Relaxed structures: WMoS4

A uniaxial stress strained WMoS4 along [1-100]. Positive strain is tensile. The atoms and the rest of the lattice relaxed, so that the only stress is the imposed one.

WMoS4 (R3m), -0.75% uniaxial strain along [1-100], relaxed in PBE+D3(BJ) (VASP):
{"group": "Cm", "cell": {"a": 5.423, "b": 3.16, "c": 12.172, "beta": 98.41}, "sites": [["Mo", "2a", 0.4993, 0.5, 0.9992], ["S", "2a", 0.2901, 0.5, 0.3678], ["S", "2a", 0.2905, 0, 0.8691], ["S", "2a", 0.3759, 0, 0.1291], ["S", "2a", 0.3761, 0.5, 0.6298], ["W", "2a", 0.4992, 0, 0.4989]]}

WMoS4 (R3m), +0.75% uniaxial strain along [1-100], relaxed in PBE+D3(BJ) (VASP):
{"group": "Cm", "cell": {"a": 5.505, "b": 3.149, "c": 12.148, "beta": 98.8}, "sites": [["Mo", "2a", 0.0001, 0, 0.9992], ["S", "2a", 0.2886, 0.5, 0.368], ["S", "2a", 0.289, 0, 0.8692], ["S", "2a", 0.3767, 0, 0.1289], ["S", "2a", 0.377, 0.5, 0.6297], ["W", "2a", 0, 0.5, 0.4989]]}

WMoS4 (R3m), +1.5% uniaxial strain along [1-100], other dimensions held, relaxed in PBE+D3(BJ) (VASP):
{"group": "Cm", "cell": {"a": 5.546, "b": 3.155, "c": 12.164, "beta": 98.74}, "sites": [["Mo", "2a", 0.0003, 0, 0.9992], ["S", "2a", 0.2892, 0.5, 0.3686], ["S", "2a", 0.2896, 0, 0.8698], ["S", "2a", 0.3759, 0, 0.1284], ["S", "2a", 0.3761, 0.5, 0.6291], ["W", "2a", 0.0002, 0.5, 0.4989]]}
